Relaxed structures: Y3Cu4Ge4

In Y3Cu4Ge4, every Cu atom was replaced by Li or Ni. Each began in the structure of Y3Cu4Ge4, and the atoms and the lattice relaxed within its symmetry.

Y3Cu4Ge4 (Immm), relaxed in HISS:
{"group": "Immm", "cell": {"a": 4.186, "b": 6.635, "c": 13.909}, "sites": [["Cu", "8l", 0, 0.3108, 0.3314], ["Ge", "4h", 0, 0.1882, 0.5], ["Ge", "4i", 0, 0, 0.2165], ["Y", "2a", 0, 0, 0], ["Y", "4j", 0, 0.5, 0.1314]]}

Y3Li4Ge4 (Immm), relaxed in PBEsol:
{"group": "Immm", "cell": {"a": 4.272, "b": 6.614, "c": 14.163}, "sites": [["Ge", "4h", 0, 0.1899, 0.5], ["Ge", "4i", 0, 0, 0.2139], ["Li", "8l", 0, 0.3092, 0.328], ["Y", "2a", 0, 0, 0], ["Y", "4j", 0, 0.5, 0.129]]}

Y3Li4Ge4 (Immm), relaxed in HSE06:
{"group": "Immm", "cell": {"a": 4.304, "b": 6.683, "c": 14.293}, "sites": [["Ge", "4h", 0, 0.1882, 0.5], ["Ge", "4i", 0, 0, 0.214], ["Li", "8l", 0, 0.3098, 0.3279], ["Y", "2a", 0, 0, 0], ["Y", "4j", 0, 0.5, 0.13]]}

Y3Li4Ge4 (Immm), relaxed in HISS:
{"group": "Immm", "cell": {"a": 4.3, "b": 6.678, "c": 14.279}, "sites": [["Ge", "4h", 0, 0.1869, 0.5], ["Ge", "4i", 0, 0, 0.2138], ["Li", "8l", 0, 0.3098, 0.3277], ["Y", "2a", 0, 0, 0], ["Y", "4j", 0, 0.5, 0.1302]]}

Y3Ni4Ge4 (Immm), relaxed in PBEsol:
{"group": "Immm", "cell": {"a": 4.041, "b": 6.635, "c": 13.342}, "sites": [["Ge", "4h", 0, 0.1944, 0.5], ["Ge", "4i", 0, 0, 0.2177], ["Ni", "8l", 0, 0.3053, 0.3222], ["Y", "2a", 0, 0, 0], ["Y", "4j", 0, 0.5, 0.1289]]}

Y3Ni4Ge4 (Immm), relaxed in HSE06:
{"group": "Immm", "cell": {"a": 4.059, "b": 6.685, "c": 13.481}, "sites": [["Ge", "4h", 0, 0.192, 0.5], ["Ge", "4i", 0, 0, 0.2179], ["Ni", "8l", 0, 0.3042, 0.3201], ["Y", "2a", 0, 0, 0], ["Y", "4j", 0, 0.5, 0.1297]]}

Y3Ni4Ge4 (Immm), relaxed in HISS:
{"group": "Immm", "cell": {"a": 4.044, "b": 6.655, "c": 13.453}, "sites": [["Ge", "4h", 0, 0.1907, 0.5], ["Ge", "4i", 0, 0, 0.218], ["Ni", "8l", 0, 0.304, 0.3196], ["Y", "2a", 0, 0, 0], ["Y", "4j", 0, 0.5, 0.13]]}

Y3Li4Ge4 (Immm), held on the lattice of Y3Cu4Ge4, relaxed in r2SCAN:
{"group": "Immm", "cell": {"a": 4.187, "b": 6.624, "c": 13.875}, "sites": [["Ge", "4h", 0, 0.1883, 0.5], ["Ge", "4i", 0, 0, 0.2137], ["Li", "8l", 0, 0.3093, 0.3277], ["Y", "2a", 0, 0, 0], ["Y", "4j", 0, 0.5, 0.1303]]}

Y3Li4Ge4 (Immm), held on the lattice of Y3Cu4Ge4, relaxed in PBEsol:
{"group": "Immm", "cell": {"a": 4.153, "b": 6.567, "c": 13.742}, "sites": [["Ge", "4h", 0, 0.19, 0.5], ["Ge", "4i", 0, 0, 0.214], ["Li", "8l", 0, 0.3095, 0.328], ["Y", "2a", 0, 0, 0], ["Y", "4j", 0, 0.5, 0.1295]]}

Y3Li4Ge4 (Immm), held on the lattice of Y3Cu4Ge4, relaxed in HSE06:
{"group": "Immm", "cell": {"a": 4.197, "b": 6.652, "c": 13.935}, "sites": [["Ge", "4h", 0, 0.1882, 0.5], ["Ge", "4i", 0, 0, 0.2141], ["Li", "8l", 0, 0.31, 0.3279], ["Y", "2a", 0, 0, 0], ["Y", "4j", 0, 0.5, 0.1303]]}

Y3Li4Ge4 (Immm), held on the lattice of Y3Cu4Ge4, relaxed in HISS:
{"group": "Immm", "cell": {"a": 4.187, "b": 6.634, "c": 13.909}, "sites": [["Ge", "4h", 0, 0.187, 0.5], ["Ge", "4i", 0, 0, 0.214], ["Li", "8l", 0, 0.31, 0.3279], ["Y", "2a", 0, 0, 0], ["Y", "4j", 0, 0.5, 0.1306]]}
